Relaxed structures: Mg2GeO4

In Mg2GeO4, a fraction x of the Ge atoms was replaced by Sn. Every composition used one cell of 14 atoms with 2 of these sites, and the atoms and the lattice relaxed.

Mg4SnGeO8 (Cm), unstable to distortion according to a learned potential, relaxed in PBEsol (VASP):
{"group": "Cm", "cell": {"a": 9.792, "b": 2.939, "c": 9.801, "beta": 91.29}, "sites": [["Ge", "2a", 0.1302, 0.5, 0.6858], ["Mg", "2a", 0.1065, 0, 0.9752], ["Mg", "2a", 0.1394, 0.5, 0.3407], ["Mg", "2a", 0.3634, 0, 0.8244], ["Mg", "2a", 0.3965, 0.5, 0.4926], ["O", "2a", 0.0012, 0, 0.2693], ["O", "2a", 0.0071, 0, 0.7551], ["O", "2a", 0.038, 0.5, 0.5219], ["O", "2a", 0.2162, 0.5, 0.8612], ["O", "2a", 0.2282, 0.5, 0.1369], ["O", "2a", 0.2524, 0, 0.6424], ["O", "2a", 0.2839, 0, 0.3759], ["O", "2a", 0.4662, 0, 0.0045], ["Sn", "2a", 0.3707, 0, 0.1836]]}

Mg4SnGeO8 (Cm), unstable to distortion according to a learned potential, relaxed in r2SCAN (VASP):
{"group": "Cm", "cell": {"a": 9.758, "b": 2.93, "c": 9.803, "beta": 91.31}, "sites": [["Ge", "2a", 0.1301, 0.5, 0.686], ["Mg", "2a", 0.1063, 0, 0.974], ["Mg", "2a", 0.1393, 0.5, 0.341], ["Mg", "2a", 0.3635, 0, 0.8245], ["Mg", "2a", 0.3965, 0.5, 0.4917], ["O", "2a", 0.0011, 0, 0.2693], ["O", "2a", 0.0073, 0, 0.7554], ["O", "2a", 0.038, 0.5, 0.5223], ["O", "2a", 0.2163, 0.5, 0.861], ["O", "2a", 0.229, 0.5, 0.1373], ["O", "2a", 0.2518, 0, 0.6431], ["O", "2a", 0.2838, 0, 0.3757], ["O", "2a", 0.4661, 0, 0.0046], ["Sn", "2a", 0.3709, 0, 0.1836]]}
